Relaxed structures: In4Al2P3Sb3

The amount of Ge in In4Al2P3Sb3 was varied, by putting it in place of one Al atom (next to 3 P and 1 Sb) in cells of 36 and 24 atoms. In each cell the atoms and the lattice relaxed.

In4Al2P3Sb3 (Cm), relaxed in r2SCAN (VASP):
{"group": "Cm", "cell": {"a": 15.849, "b": 4.281, "c": 10.336, "beta": 106.0}, "sites": [["Al", "2a", 0.0566, 0, 0.6042], ["Al", "2a", 0.2734, 0.5, 0.5438], ["In", "2a", 0.1133, 0, 0.2543], ["In", "2a", 0.2134, 0.5, 0.926], ["In", "2a", 0.3873, 0, 0.3045], ["In", "2a", 0.4596, 0, 0.8699], ["P", "2a", 0.0712, 0.5, 0.7296], ["P", "2a", 0.1855, 0, 0.5065], ["P", "2a", 0.4032, 0.5, 0.4541], ["Sb", "2a", 0.0086, 0.5, 0.1555], ["Sb", "2a", 0.2301, 0, 0.0994], ["Sb", "2a", 0.3476, 0.5, 0.8021]]}

In4Al2P3Sb3 (Cm), relaxed in PBE (VASP):
{"group": "Cm", "cell": {"a": 15.985, "b": 4.32, "c": 10.434, "beta": 105.94}, "sites": [["Al", "2a", 0.0566, 0, 0.604], ["Al", "2a", 0.2733, 0.5, 0.5438], ["In", "2a", 0.1133, 0, 0.2553], ["In", "2a", 0.213, 0.5, 0.9261], ["In", "2a", 0.3876, 0, 0.3052], ["In", "2a", 0.4597, 0, 0.8685], ["P", "2a", 0.0715, 0.5, 0.7287], ["P", "2a", 0.1857, 0, 0.5071], ["P", "2a", 0.4033, 0.5, 0.4547], ["Sb", "2a", 0.0087, 0.5, 0.1549], ["Sb", "2a", 0.2301, 0, 0.1001], ["Sb", "2a", 0.3473, 0.5, 0.8018]]}

In4Al2P3Sb3 (Cm), relaxed in rev-vdW-DF2 (CP2K):
{"group": "Cm", "cell": {"a": 15.984, "b": 4.318, "c": 10.452, "beta": 106.21}, "sites": [["Al", "2a", 0.0572, 0, 0.6033], ["Al", "2a", 0.2737, 0.5, 0.5441], ["In", "2a", 0.112, 0, 0.2565], ["In", "2a", 0.2139, 0.5, 0.9263], ["In", "2a", 0.3865, 0, 0.3053], ["In", "2a", 0.4613, 0, 0.8674], ["P", "2a", 0.0724, 0.5, 0.727], ["P", "2a", 0.1863, 0, 0.5083], ["P", "2a", 0.4034, 0.5, 0.4555], ["Sb", "2a", 0.0072, 0.5, 0.1544], ["Sb", "2a", 0.2282, 0, 0.1001], ["Sb", "2a", 0.3481, 0.5, 0.8018]]}

Ge substituting for Al (next to 3 P and 1 Sb) in In4Al2P3Sb3 (Cm), 16.7% Ge, relaxed in r2SCAN (VASP):
36
Lattice="-8.0113 -6.4212 0.0205 8.0113 -6.4212 -0.0205 -2.8022 0 9.8743" pbc="T T T"
In -3.638 -6.4 0.703
In 4.374 -4.302 0.683
In 4.398 -8.562 0.79
In 0.262 -2.14 1.236
In 0.32 -10.651 1.35
In 0.32 -6.472 1.35
Sb -6.122 -6.434 1.937
Sb 1.889 -4.268 1.917
Sb 1.96 -8.562 2.136
P -1.903 -10.679 2.617
P -1.903 -6.444 2.617
P -1.87 -2.14 2.698
Al -2.119 -8.562 3.887
Al 6.034 -6.356 3.882
Al -1.977 -4.346 3.902
Al -5.633 -6.47 4.502
Al 2.379 -4.232 4.482
Ge 2.383 -8.562 4.762
P 3.768 -6.215 4.847
P -4.401 -8.562 4.88
P -4.243 -4.487 4.867
P -0.172 -8.562 5.347
P -7.969 -6.405 5.381
P 0.042 -4.297 5.36
In -0.192 -10.684 6.829
In -0.192 -6.439 6.829
In -0.164 -2.14 6.819
In 4.098 -6.36 7.345
In -3.911 -8.562 7.367
In -3.913 -4.342 7.366
Sb -2.543 -2.14 8.274
Sb -2.491 -10.673 8.399
Sb -2.491 -6.45 8.399
Sb 1.772 -6.466 8.835
Sb -6.235 -8.562 8.854
Sb -6.24 -4.236 8.855

Ge substituting for Al (next to 3 P and 1 Sb) in In4Al2P3Sb3 (Cm), 16.7% Ge, relaxed in PBE (VASP):
36
Lattice="-8.0978 -6.4543 0.0162 8.0978 -6.4543 -0.0162 -2.827 0 9.9639" pbc="T T T"
In -3.669 -6.408 0.677
In 4.428 -4.349 0.661
In 4.437 -8.606 0.826
In 0.274 -2.151 1.264
In 0.342 -10.664 1.427
In 0.342 -6.548 1.427
Sb 1.923 -4.3 1.937
Sb -6.175 -6.457 1.953
Sb 2.027 -8.606 2.296
P -1.939 -10.727 2.621
P -1.939 -6.485 2.621
P -1.875 -2.151 2.722
Al -2.202 -8.606 3.915
Al 6.116 -6.369 3.91
Al -1.982 -4.388 3.926
Al -5.669 -6.488 4.538
Al 2.429 -4.269 4.522
P -4.478 -8.606 4.917
P 3.857 -6.234 4.88
P -4.241 -4.523 4.896
Ge 2.437 -8.606 4.98
P -0.258 -8.606 5.332
P -8.044 -6.424 5.4
P 0.054 -4.333 5.384
In -0.238 -10.712 6.844
In -0.238 -6.499 6.844
In -0.172 -2.151 6.842
In -3.949 -8.606 7.415
In 4.158 -6.368 7.396
In -3.94 -4.389 7.412
Sb -2.566 -2.151 8.359
Sb -2.506 -10.713 8.53
Sb -2.506 -6.499 8.53
Sb -6.311 -8.606 8.903
Sb 1.776 -6.533 8.864
Sb -6.322 -4.224 8.88

Ge substituting for Al (next to 3 P and 1 Sb) in In4Al2P3Sb3 (Cm), 16.7% Ge, relaxed in rev-vdW-DF2 (CP2K):
36
Lattice="-8.154 -6.3962 0.0247 8.154 -6.3962 -0.0247 -2.8571 0 9.974" pbc="T T T"
In 4.439 -4.332 0.637
In -3.715 -6.328 0.662
In 4.437 -8.528 0.834
In 0.253 -2.132 1.265
In 0.319 -10.551 1.475
In 0.319 -6.505 1.475
Sb 1.935 -4.264 1.934
Sb -6.219 -6.397 1.959
Sb 2.049 -8.528 2.352
P -1.99 -10.633 2.618
P -1.99 -6.424 2.618
P -1.904 -2.132 2.723
Al -2.273 -8.528 3.915
Al 6.153 -6.316 3.904
Al -2.001 -4.344 3.929
Al -5.724 -6.413 4.541
Al 2.43 -4.247 4.517
P -4.536 -8.528 4.921
P 3.903 -6.188 4.889
P -4.251 -4.473 4.914
Ge 2.478 -8.528 5.055
P -0.307 -8.528 5.283
P -8.104 -6.364 5.387
P 0.05 -4.297 5.362
In -0.253 -10.603 6.826
In -0.253 -6.454 6.826
In -0.163 -2.132 6.847
In -3.972 -8.528 7.416
In 4.207 -6.28 7.418
In -3.947 -4.381 7.442
Sb -2.557 -2.132 8.364
Sb -2.479 -10.591 8.574
Sb -2.479 -6.465 8.574
Sb 1.791 -6.498 8.82
Sb -6.363 -4.163 8.845
Sb -6.338 -8.528 8.894

Ge substituting for Al (next to 3 P and 1 Sb) in In4Al2P3Sb3 (Cm), 25% Ge, relaxed in r2SCAN (VASP):
24
Lattice="-7.9836 2.1644 0.0375 -0.0033 8.6452 0.0017 2.8111 4.3195 -9.8453" pbc="T T T"
In -0.805 6.493 -9.078
In -0.805 10.797 -9.135
In -4.887 12.976 -8.562
In -4.889 8.646 -8.442
Sb -3.3 10.825 -7.912
Sb -3.295 6.476 -7.816
P 0.928 10.805 -7.222
P 0.896 6.48 -7.139
Al 0.767 4.28 -5.953
Al 0.81 8.68 -5.956
Al -2.826 10.82 -5.354
Ge -2.82 6.472 -5.224
P -1.505 4.208 -4.961
P -1.504 8.766 -5.007
P -5.149 10.812 -4.467
P -5.246 6.468 -4.44
In -5.329 4.303 -2.978
In -5.355 8.656 -3.002
In -1.05 4.273 -2.466
In -1.129 8.694 -2.503
Sb 0.257 6.515 -1.591
Sb 0.331 2.126 -1.478
Sb -3.382 4.309 -0.977
Sb -3.433 8.664 -0.971

Ge substituting for Al (next to 3 P and 1 Sb) in In4Al2P3Sb3 (Cm), 25% Ge, relaxed in PBE (VASP):
24
Lattice="-8.0713 2.1783 0.0347 -0.0014 8.7079 0.0019 2.8393 4.3513 -9.9363" pbc="T T T"
In -0.81 6.547 -9.164
In -0.805 10.874 -9.226
In -4.94 13.073 -8.63
In -4.945 8.702 -8.496
Sb -3.325 10.903 -7.984
Sb -3.32 6.52 -7.875
P 0.936 10.885 -7.291
P 0.9 6.529 -7.202
Al 0.767 4.309 -6.004
Al 0.828 8.749 -6.012
Al -2.84 10.898 -5.404
Ge -2.857 6.517 -5.246
P -1.502 8.831 -5.067
P -1.518 4.239 -5.016
P -5.337 6.512 -4.49
P -5.198 10.887 -4.523
In -5.402 4.33 -3.017
In -5.435 8.718 -3.038
In -1.05 4.293 -2.501
In -1.146 8.763 -2.54
Sb 0.248 6.565 -1.595
Sb 0.335 2.132 -1.472
Sb -3.416 4.341 -1.009
Sb -3.476 8.731 -0.997
